Relaxed structures: Ba2InP2

Biaxial strain was applied to Ba2InP2 in the (001) plane. Positive strain is tensile. Indices refer to the conventional cell of the ordered crystal (Cmc21). The atoms and the rest of the lattice relaxed, so that the only stress is the imposed one.

Ba2InP2 (Cmc21), +0.5% biaxial strain in the (001) plane, relaxed in r2SCAN (VASP):
{"group": "Cmc2_1", "cell": {"a": 4.354, "b": 16.621, "c": 9.008}, "sites": [["Ba", "4a", 0, 0.0444, 0], ["Ba", "4a", 0, 0.1898, 0.6289], ["In", "4a", 0, 0.4016, 0.8315], ["P", "4a", 0, 0.1819, 0.2573], ["P", "4a", 0, 0.4562, 0.2147]]}

Ba2InP2 (Cmc21), +0.5% biaxial strain in the (001) plane, relaxed in PBEsol (VASP):
{"group": "Cmc2_1", "cell": {"a": 4.315, "b": 16.38, "c": 8.736}, "sites": [["Ba", "4a", 0, 0.0471, 0.9964], ["Ba", "4a", 0, 0.1922, 0.6309], ["In", "4a", 0, 0.4036, 0.8372], ["P", "4a", 0, 0.1815, 0.2618], ["P", "4a", 0, 0.4543, 0.206]]}

Ba2InP2 (Cmc21), +1% biaxial strain in the (001) plane, relaxed in r2SCAN (VASP):
{"group": "Cmc2_1", "cell": {"a": 4.375, "b": 16.703, "c": 8.97}, "sites": [["Ba", "4a", 0, 0.0436, 0], ["Ba", "4a", 0, 0.1903, 0.6295], ["In", "4a", 0, 0.4018, 0.8317], ["P", "4a", 0, 0.1812, 0.2566], ["P", "4a", 0, 0.456, 0.2146]]}

Ba2InP2 (Cmc21), +1% biaxial strain in the (001) plane, relaxed in PBEsol (VASP):
{"group": "Cmc2_1", "cell": {"a": 4.337, "b": 16.461, "c": 8.682}, "sites": [["Ba", "4a", 0, 0.0464, 0.996], ["Ba", "4a", 0, 0.1928, 0.6317], ["In", "4a", 0, 0.4039, 0.8376], ["P", "4a", 0, 0.1804, 0.2617], ["P", "4a", 0, 0.4539, 0.2054]]}

Ba2InP2 (Cmc21), +1.5% biaxial strain in the (001) plane, relaxed in r2SCAN (VASP):
{"group": "Cmc2_1", "cell": {"a": 4.397, "b": 16.786, "c": 8.926}, "sites": [["Ba", "4a", 0, 0.0429, 0.9998], ["Ba", "4a", 0, 0.1909, 0.63], ["In", "4a", 0, 0.402, 0.832], ["P", "4a", 0, 0.1804, 0.2562], ["P", "4a", 0, 0.4559, 0.2144]]}

Ba2InP2 (Cmc21), +1.5% biaxial strain in the (001) plane, relaxed in PBEsol (VASP):
{"group": "Cmc2_1", "cell": {"a": 4.358, "b": 16.543, "c": 8.629}, "sites": [["Ba", "4a", 0, 0.0457, 0.9956], ["Ba", "4a", 0, 0.1935, 0.6325], ["In", "4a", 0, 0.4042, 0.838], ["P", "4a", 0, 0.1793, 0.2616], ["P", "4a", 0, 0.4536, 0.2047]]}

Ba2InP2 (Cmc21), +1.5% biaxial strain in the (001) plane, other dimensions held, relaxed in r2SCAN (VASP):
{"group": "Cmc2_1", "cell": {"a": 4.397, "b": 16.786, "c": 9.051}, "sites": [["Ba", "4a", 0, 0.0425, 0.0012], ["Ba", "4a", 0, 0.1903, 0.629], ["In", "4a", 0, 0.4019, 0.8302], ["P", "4a", 0, 0.1805, 0.2562], ["P", "4a", 0, 0.456, 0.2158]]}

Ba2InP2 (Cmc21), +1.5% biaxial strain in the (001) plane, other dimensions held, relaxed in PBEsol (VASP):
{"group": "Cmc2_1", "cell": {"a": 4.358, "b": 16.543, "c": 8.783}, "sites": [["Ba", "4a", 0, 0.045, 0.9979], ["Ba", "4a", 0, 0.1925, 0.6305], ["In", "4a", 0, 0.4037, 0.8358], ["P", "4a", 0, 0.1801, 0.2607], ["P", "4a", 0, 0.454, 0.2075]]}
